Relaxed structures: Sc3PdNi2

Films of Sc3PdNi2 with (110) faces were cut to different thicknesses. Each has the bulk's composition, and bare surfaces. The in-plane lattice was held at the bulk's, and all atoms relaxed.

The (110) surface of Sc3PdNi2 (P4/mmm), 4.5 Å film, relaxed in r2SCAN:
12
Lattice="9.6713 0 0 0 4.503 0 0 0 15.2386" pbc="T T F"
Sc 3.162 2.251 6.423
Sc 6.509 2.251 6.423
Sc 0 2.251 6.474
Pd 4.836 0 6.673
Ni 1.649 0 6.893
Ni 8.022 0 6.893
Ni 1.649 2.251 8.345
Ni 8.022 2.251 8.345
Pd 4.836 2.251 8.565
Sc 0 0 8.764
Sc 3.162 0 8.815
Sc 6.509 0 8.815

The (110) surface of Sc3PdNi2 (P4/mmm), 4.5 Å film, relaxed in PBEsol:
12
Lattice="9.5968 0 0 0 4.4667 0 0 0 15.2386" pbc="T T F"
Sc 3.143 2.233 6.424
Sc 6.454 2.233 6.424
Sc 0 2.233 6.475
Pd 4.798 0 6.689
Ni 1.631 0 6.898
Ni 7.966 0 6.898
Ni 1.631 2.233 8.341
Ni 7.966 2.233 8.341
Pd 4.798 2.233 8.549
Sc 0 0 8.764
Sc 3.143 0 8.814
Sc 6.454 0 8.814

The (110) surface of Sc3PdNi2 (P4/mmm), 4.5 Å film, relaxed in r2SCAN+rVV10:
12
Lattice="9.636 0 0 0 4.4871 0 0 0 15.2386" pbc="T T F"
Sc 3.151 2.244 6.417
Sc 6.485 2.244 6.417
Sc 0 2.244 6.468
Pd 4.818 0 6.679
Ni 1.642 0 6.894
Ni 7.994 0 6.894
Ni 1.642 2.244 8.345
Ni 7.994 2.244 8.345
Pd 4.818 2.244 8.56
Sc 0 0 8.77
Sc 3.151 0 8.822
Sc 6.485 0 8.822

The (110) surface of Sc3PdNi2 (P4/mmm), 6.7 Å film, relaxed in r2SCAN:
18
Lattice="9.6713 0 0 0 4.503 0 0 0 17.4771" pbc="T T F"
Sc 3.125 2.251 6.447
Sc 6.547 2.251 6.447
Sc 0 2.251 6.516
Pd 4.836 0 6.62
Ni 1.604 0 6.76
Ni 8.067 0 6.76
Sc 0 0 8.739
Sc 3.144 0 8.739
Sc 6.527 0 8.739
Ni 1.619 2.251 8.739
Pd 4.836 2.251 8.739
Ni 8.052 2.251 8.739
Ni 1.604 0 10.718
Ni 8.067 0 10.718
Pd 4.836 0 10.858
Sc 0 2.251 10.961
Sc 3.125 2.251 11.031
Sc 6.547 2.251 11.031

The (110) surface of Sc3PdNi2 (P4/mmm), 6.7 Å film, relaxed in PBEsol:
18
Lattice="9.5968 0 0 0 4.4667 0 0 0 17.4771" pbc="T T F"
Sc 0 2.233 6.537
Sc 3.11 2.233 6.461
Sc 6.487 2.233 6.461
Pd 4.798 0 6.639
Ni 1.589 0 6.769
Ni 8.008 0 6.769
Sc 0 0 8.739
Sc 3.12 0 8.739
Sc 6.477 0 8.739
Ni 1.61 2.233 8.739
Pd 4.798 2.233 8.739
Ni 7.987 2.233 8.739
Ni 1.589 0 10.708
Ni 8.008 0 10.708
Pd 4.798 0 10.838
Sc 0 2.233 10.94
Sc 3.11 2.233 11.016
Sc 6.487 2.233 11.016

The (110) surface of Sc3PdNi2 (P4/mmm), 6.7 Å film, relaxed in r2SCAN+rVV10:
18
Lattice="9.636 0 0 0 4.4871 0 0 0 17.4771" pbc="T T F"
Sc 3.114 2.244 6.443
Sc 6.522 2.244 6.443
Sc 0 2.244 6.511
Pd 4.818 0 6.628
Ni 1.597 0 6.763
Ni 8.039 0 6.763
Sc 0 0 8.739
Sc 3.132 0 8.739
Sc 6.504 0 8.739
Ni 1.613 2.244 8.739
Pd 4.818 2.244 8.739
Ni 8.023 2.244 8.739
Ni 1.597 0 10.714
Ni 8.039 0 10.714
Pd 4.818 0 10.849
Sc 0 2.244 10.967
Sc 3.114 2.244 11.034
Sc 6.522 2.244 11.034

The (110) surface of Sc3PdNi2 (P4/mmm), 9.0 Å film, relaxed in r2SCAN:
24
Lattice="9.6713 0 0 0 4.503 0 0 0 19.7157" pbc="T T F"
Sc 3.149 2.251 6.414
Sc 6.523 2.251 6.414
Sc 0 2.251 6.513
Pd 4.836 0 6.647
Ni 1.588 0 6.804
Ni 8.083 0 6.804
Ni 1.615 2.251 8.61
Ni 8.056 2.251 8.61
Pd 4.836 2.251 8.681
Sc 0 0 8.788
Sc 3.139 0 8.752
Sc 6.532 0 8.752
Sc 0 2.251 10.928
Pd 4.836 0 11.035
Sc 3.139 2.251 10.964
Sc 6.532 2.251 10.964
Ni 1.615 0 11.106
Ni 8.056 0 11.106
Ni 1.588 2.251 12.912
Ni 8.083 2.251 12.912
Pd 4.836 2.251 13.069
Sc 0 0 13.203
Sc 3.149 0 13.302
Sc 6.523 0 13.302

The (110) surface of Sc3PdNi2 (P4/mmm), 9.0 Å film, relaxed in PBEsol:
24
Lattice="9.5968 0 0 0 4.4667 0 0 0 19.7157" pbc="T T F"
Sc 3.131 2.233 6.433
Sc 6.465 2.233 6.433
Sc 0 2.233 6.528
Pd 4.798 0 6.679
Ni 1.576 0 6.824
Ni 8.021 0 6.824
Ni 1.604 2.233 8.591
Ni 7.993 2.233 8.591
Pd 4.798 2.233 8.687
Sc 0 0 8.798
Sc 3.112 0 8.767
Sc 6.485 0 8.767
Sc 0 2.233 10.917
Sc 3.112 2.233 10.949
Sc 6.485 2.233 10.949
Pd 4.798 0 11.028
Ni 1.604 0 11.124
Ni 7.993 0 11.124
Ni 1.576 2.233 12.892
Ni 8.021 2.233 12.892
Pd 4.798 2.233 13.037
Sc 0 0 13.188
Sc 3.131 0 13.282
Sc 6.465 0 13.282

The (110) surface of Sc3PdNi2 (P4/mmm), 9.0 Å film, relaxed in r2SCAN+rVV10:
24
Lattice="9.636 0 0 0 4.4871 0 0 0 19.7157" pbc="T T F"
Sc 3.138 2.244 6.413
Sc 6.498 2.244 6.413
Sc 0 2.244 6.512
Pd 4.818 0 6.659
Ni 1.582 0 6.81
Ni 8.054 0 6.81
Ni 1.608 2.244 8.616
Ni 8.028 2.244 8.616
Pd 4.818 2.244 8.685
Sc 0 0 8.793
Sc 3.127 0 8.757
Sc 6.509 0 8.757
Sc 0 2.244 10.923
Pd 4.818 0 11.031
Sc 3.127 2.244 10.958
Sc 6.509 2.244 10.958
Ni 1.608 0 11.1
Ni 8.028 0 11.1
Ni 1.582 2.244 12.905
Ni 8.054 2.244 12.905
Pd 4.818 2.244 13.056
Sc 0 0 13.204
Sc 3.138 0 13.302
Sc 6.498 0 13.302
